Relaxed structures: MgTe2

Biaxial strain was applied to MgTe2 in the (111) plane. Positive strain is tensile. The atoms and the rest of the lattice relaxed, so that the only stress is the imposed one.

MgTe2 (Pa-3), -1.5% biaxial strain in the (111) plane, relaxed in PBEsol (VASP):
{"group": "R-3", "cell": {"a": 9.75, "c": 12.257}, "sites": [["Mg", "3a", 0, 0, 0], ["Mg", "9e", 0, 0.5, 0], ["Te", "6c", 0, 0, 0.387], ["Te", "18f", 0.0119, 0.2559, 0.8698]]}

MgTe2 (Pa-3), -1.5% biaxial strain in the (111) plane, relaxed in r2SCAN (VASP):
{"group": "R-3", "cell": {"a": 9.86, "c": 12.372}, "sites": [["Mg", "3a", 0, 0, 0], ["Mg", "9e", 0, 0.5, 0], ["Te", "6c", 0, 0, 0.3882], ["Te", "18f", 0.014, 0.2569, 0.8698]]}

MgTe2 (Pa-3), +1.5% biaxial strain in the (111) plane, relaxed in PBEsol (VASP):
{"group": "R-3", "cell": {"a": 10.047, "c": 11.989}, "sites": [["Mg", "3a", 0, 0, 0], ["Mg", "9e", 0, 0.5, 0], ["Te", "6c", 0, 0, 0.3845], ["Te", "18f", 0.0169, 0.7585, 0.8731]]}

MgTe2 (Pa-3), +1.5% biaxial strain in the (111) plane, relaxed in r2SCAN (VASP):
{"group": "R-3", "cell": {"a": 10.16, "c": 12.145}, "sites": [["Mg", "3a", 0, 0, 0], ["Mg", "9e", 0, 0.5, 0], ["Te", "6c", 0, 0, 0.3861], ["Te", "18f", 0.0184, 0.7592, 0.8722]]}

MgTe2 (Pa-3), +3% biaxial strain in the (111) plane, relaxed in PBEsol (VASP):
{"group": "R-3", "cell": {"a": 10.196, "c": 11.852}, "sites": [["Mg", "3a", 0, 0, 0], ["Mg", "9e", 0, 0.5, 0], ["Te", "6c", 0, 0, 0.3832], ["Te", "18f", 0.0193, 0.76, 0.875]]}

MgTe2 (Pa-3), +3% biaxial strain in the (111) plane, relaxed in r2SCAN (VASP):
{"group": "R-3", "cell": {"a": 10.31, "c": 12.031}, "sites": [["Mg", "3a", 0, 0, 0], ["Mg", "9e", 0, 0.5, 0], ["Te", "6c", 0, 0, 0.3851], ["Te", "18f", 0.0206, 0.7603, 0.8735]]}

MgTe2 (Pa-3), +3% biaxial strain in the (111) plane, other dimensions held, relaxed in PBEsol (VASP):
{"group": "R-3", "cell": {"a": 10.196, "c": 12.124}, "sites": [["Mg", "3a", 0, 0, 0], ["Mg", "9e", 0, 0.5, 0], ["Te", "6c", 0, 0, 0.3854], ["Te", "18f", 0.0186, 0.7595, 0.8729]]}

MgTe2 (Pa-3), +3% biaxial strain in the (111) plane, other dimensions held, relaxed in r2SCAN (VASP):
{"group": "R-3", "cell": {"a": 10.31, "c": 12.26}, "sites": [["Mg", "3a", 0, 0, 0], ["Mg", "9e", 0, 0.5, 0], ["Te", "6c", 0, 0, 0.3868], ["Te", "18f", 0.02, 0.76, 0.8721]]}
